Relaxed structures: Hf6NO

In Hf6NO, one N atom in 4 was replaced by C or P. All runs used one cell of 32 atoms, in which the atoms and the lattice relaxed.

Hf6NO (R-3), relaxed in SOGGA11 (VASP):
{"group": "R-3", "cell": {"a": 5.604, "c": 15.6}, "sites": [["Hf", "18f", 0.0043, 0.3475, 0.2494], ["N", "3b", 0, 0, 0.5], ["O", "3a", 0, 0, 0]]}

C substituting for N in Hf6NO (R-3), 1 in 4, relaxed in r2SCAN (our DFT code):
{"group": "R-3", "cell": {"a": 11.13, "c": 15.521}, "sites": [["C", "3b", 0, 0, 0.5], ["Hf", "18f", 0.0017, 0.8297, 0.751], ["Hf", "18f", 0.0021, 0.8374, 0.4162], ["Hf", "18f", 0.0021, 0.3293, 0.75], ["Hf", "18f", 0.0056, 0.1687, 0.9162], ["N", "9d", 0, 0.5, 0.5], ["O", "3a", 0, 0, 0], ["O", "9e", 0, 0.5, 0]]}

C substituting for N in Hf6NO (R-3), 1 in 4, relaxed in PBEsol (our DFT code):
{"group": "R-3", "cell": {"a": 11.039, "c": 15.416}, "sites": [["C", "3b", 0, 0, 0.5], ["Hf", "18f", 0.0015, 0.8366, 0.4161], ["Hf", "18f", 0.0015, 0.8303, 0.751], ["Hf", "18f", 0.0019, 0.3297, 0.7501], ["Hf", "18f", 0.0052, 0.1686, 0.9162], ["N", "9d", 0, 0.5, 0.5], ["O", "3a", 0, 0, 0], ["O", "9e", 0, 0.5, 0]]}

C substituting for N in Hf6NO (R-3), 1 in 4, relaxed in SOGGA11 (VASP):
{"group": "R-3", "cell": {"a": 11.226, "c": 15.667}, "sites": [["C", "3b", 0, 0, 0.5], ["Hf", "18f", 0.0021, 0.8282, 0.7511], ["Hf", "18f", 0.0024, 0.3278, 0.7503], ["Hf", "18f", 0.0038, 0.8387, 0.4158], ["Hf", "18f", 0.0074, 0.1689, 0.9161], ["N", "9d", 0, 0.5, 0.5], ["O", "3a", 0, 0, 0], ["O", "9e", 0, 0.5, 0]]}

C substituting for N in Hf6NO (R-3), 1 in 4, relaxed in HSE06 (our DFT code):
{"group": "R-3", "cell": {"a": 11.155, "c": 15.559}, "sites": [["C", "3b", 0, 0, 0.5], ["Hf", "18f", 0.0018, 0.8291, 0.7509], ["Hf", "18f", 0.0022, 0.3288, 0.75], ["Hf", "18f", 0.0029, 0.8383, 0.4162], ["Hf", "18f", 0.0062, 0.1687, 0.9162], ["N", "9d", 0, 0.5, 0.5], ["O", "3a", 0, 0, 0], ["O", "9e", 0, 0.5, 0]]}

P substituting for N in Hf6NO (R-3), 1 in 4, relaxed in r2SCAN (our DFT code):
{"group": "R-3", "cell": {"a": 11.192, "c": 15.675}, "sites": [["Hf", "18f", 0.0017, 0.6721, 0.247], ["Hf", "18f", 0.0027, 0.8301, 0.7512], ["Hf", "18f", 0.0053, 0.178, 0.5935], ["Hf", "18f", 0.0106, 0.1719, 0.9182], ["N", "9d", 0, 0.5, 0.5], ["O", "3a", 0, 0, 0], ["O", "9e", 0, 0.5, 0], ["P", "3b", 0, 0, 0.5]]}

P substituting for N in Hf6NO (R-3), 1 in 4, relaxed in PBEsol (our DFT code):
{"group": "R-3", "cell": {"a": 11.094, "c": 15.593}, "sites": [["Hf", "18f", 0.0023, 0.6721, 0.2466], ["Hf", "18f", 0.0027, 0.8308, 0.7514], ["Hf", "18f", 0.006, 0.1792, 0.5934], ["Hf", "18f", 0.0103, 0.1718, 0.918], ["N", "9d", 0, 0.5, 0.5], ["O", "3a", 0, 0, 0], ["O", "9e", 0, 0.5, 0], ["P", "3b", 0, 0, 0.5]]}

P substituting for N in Hf6NO (R-3), 1 in 4, relaxed in SOGGA11 (VASP):
{"group": "R-3", "cell": {"a": 11.291, "c": 15.853}, "sites": [["Hf", "18f", 0.0007, 0.6733, 0.2467], ["Hf", "18f", 0.0027, 0.1768, 0.5945], ["Hf", "18f", 0.0036, 0.8289, 0.7513], ["Hf", "18f", 0.0119, 0.1718, 0.918], ["N", "9d", 0, 0.5, 0.5], ["O", "3a", 0, 0, 0], ["O", "9e", 0, 0.5, 0], ["P", "3b", 0, 0, 0.5]]}

P substituting for N in Hf6NO (R-3), 1 in 4, relaxed in HSE06 (our DFT code):
{"group": "R-3", "cell": {"a": 11.219, "c": 15.71}, "sites": [["Hf", "18f", 0.0016, 0.6723, 0.2472], ["Hf", "18f", 0.0028, 0.8293, 0.7509], ["Hf", "18f", 0.0043, 0.1766, 0.594], ["Hf", "18f", 0.0113, 0.172, 0.9185], ["N", "9d", 0, 0.5, 0.5], ["O", "3a", 0, 0, 0], ["O", "9e", 0, 0.5, 0], ["P", "3b", 0, 0, 0.5]]}
